Crystal record: Ba4Te3O (Pm-3m)

Ba4Te3O was built from BaO (Fm-3m) by replacing 75% of the O by Te in an ordered pattern.

Structure relaxed by r2SCAN in the program VASP. Also run on that structure: the hybrid HSE06 (VASP). Relaxed separately: PBEsol (VASP).

Computing times, on virtual CPUs of a shared AMD EPYC server
Method | k-points | One run
r2SCAN (VASP) | 4×4×4 | 6 min on 1 CPU
PBEsol (VASP) | 4×4×4 | 1.8 min on 1 CPU
SCAN (VASP) | 4×4×4 | 11 min on 1 CPU
mTASK (VASP) | 4×4×4 | 3.9 min on 1 CPU
revPBE0 (VASP) | 3×3×3 | 14 min on 2 CPUs
HSE06 (VASP) | 3×3×3 | 19 min on 2 CPUs
One run is the wall time to compute the 8-atom cell from scratch, at fixed geometry with those k-points, plus any analysis of its bands, orbitals and charges, which differs between methods. Semilocal runs correct the energies, forces and stresses of revPBE0 (VASP) and HSE06 (VASP) for a coarse k-mesh, and a single run's time leaves them out.

A machine-learned potential finds that this structure, once disturbed, distorts and gains at least 239 meV per atom. Spin-orbit coupling is left out of the properties listed below, though the crystal holds Te. The HSE06 k-mesh is coarse, which can put its gap about 0.05 eV off.

The crystal is cubic (Pm-3m). Its primitive cell in fractional coordinates:
a, b, c = 6.834, 6.834, 6.834 Å; α, β, γ = 90°, 90°, 90°
Te 0.5 0.5 0.5
Te 0.5 0 0
Te 0 0.5 0
O 0 0 0.5
Ba 0 0 0
Ba 0 0.5 0.5
Ba 0.5 0 0.5
Ba 0.5 0.5 0

Property | Method and value
Band gap (eV) | r2SCAN gives 1.26, HSE06 gives 1.87, PBEsol gives 0.93
Formation energy (eV/atom) | r2SCAN gives −1.956, PBEsol gives −1.684
Volume per atom (Å³) | r2SCAN gives 39.89, PBEsol gives 38.08
Bulk modulus (GPa) | PBEsol gives 35
Harmonic-mean electron mass (m_e) | r2SCAN gives 0.393, HSE06 gives 0.385, PBEsol gives 0.363
Harmonic-mean hole mass (m_e) | r2SCAN gives 1.38, HSE06 gives 1.27, PBEsol gives 1.14

In r2SCAN the gap is direct in this ordered cell; the valence edge is mainly O p; the conduction edge is mainly Ba d. revPBE0 typically makes a semiconductor's gap 0.6 eV too wide. The hybrid revPBE0 in the program VASP disagrees on the band gap, giving 2.57 eV.

At 0 K, PBEsol finds it unstable, with imaginary vibration at the zone centre (down to 167i cm⁻¹).